RbNaTl2BrCl3 (Pm)

RbNaTl2BrCl3 was built from RbKTl2Cl4 (P2/m) by replacing 25% of the Cl by Br in an ordered pattern, then replacing K by Na.

How was it computed?
Structure relaxed by r2SCAN in our DFT code. Also run on that structure: the hybrid HSE06 (our DFT code). Relaxed separately: PBEsol (our DFT code).

Computing times, on virtual CPUs of a shared Intel Xeon server
Method | k-points | One run
r2SCAN (our DFT code) | 3×5×3 | 57 s on 1 CPU
PBEsol (our DFT code) | 3×5×3 | 41 s on 1 CPU
LAK (VASP) | 3×5×3 | not given
RS-DDH (VASP) | 2×3×2 | not given
HSE06 (our DFT code) | 2×3×2 | 60 s on 1 CPU
One run is the wall time to compute the 8-atom cell from scratch, at fixed geometry with those k-points, plus any analysis of its bands, orbitals and charges, which differs between methods. One run of RS-DDH (VASP) leaves out the run for its permittivity.

Spin-orbit coupling is left out of the properties listed below, though the crystal holds Tl. The formation energy's elemental references include the Br2 molecule.

What does the calculation predict?
Method | Band gap (eV) | Formation energy (eV/atom) | Volume per atom (Å³) | Mean static permittivity
r2SCAN | 3.64 | −1.598 | 32.92 | 11.0
HSE06 | 4.19 | n/a | n/a | n/a
PBEsol | 3.17 | −1.389 | 31.78 | 11.8

In r2SCAN the gap is indirect; the valence edge is mainly Cl p and Tl s; the conduction edge is mainly Tl p. The hybrid RS-DDH in the program VASP disagrees on the band gap, giving 5.34 eV.

What is known of its stability?
At 0 K, r2SCAN finds no imaginary vibration at the zone centre.

Where are the atoms?
The crystal is monoclinic (Pm). Its primitive cell in JSON:
{"lattice_angstrom": [[8.0426, 0.0, -0.0509], [0.0, 4.4045, 0.0], [-2.7359, 0.0, 7.4522]], "species": ["Br", "Cl", "Cl", "Cl", "Na", "Rb", "Tl", "Tl"], "fractional": [[0.2253, 0.0, 0.727], [0.7807, 0.0, 0.2901], [0.2696, 0.5, 0.2328], [0.764, 0.5, 0.7309], [0.9662, 0.5, 0.5114], [0.9913, 0.0, 0.0105], [0.5001, 0.5, 0.0009], [0.5029, 0.0, 0.4964]]}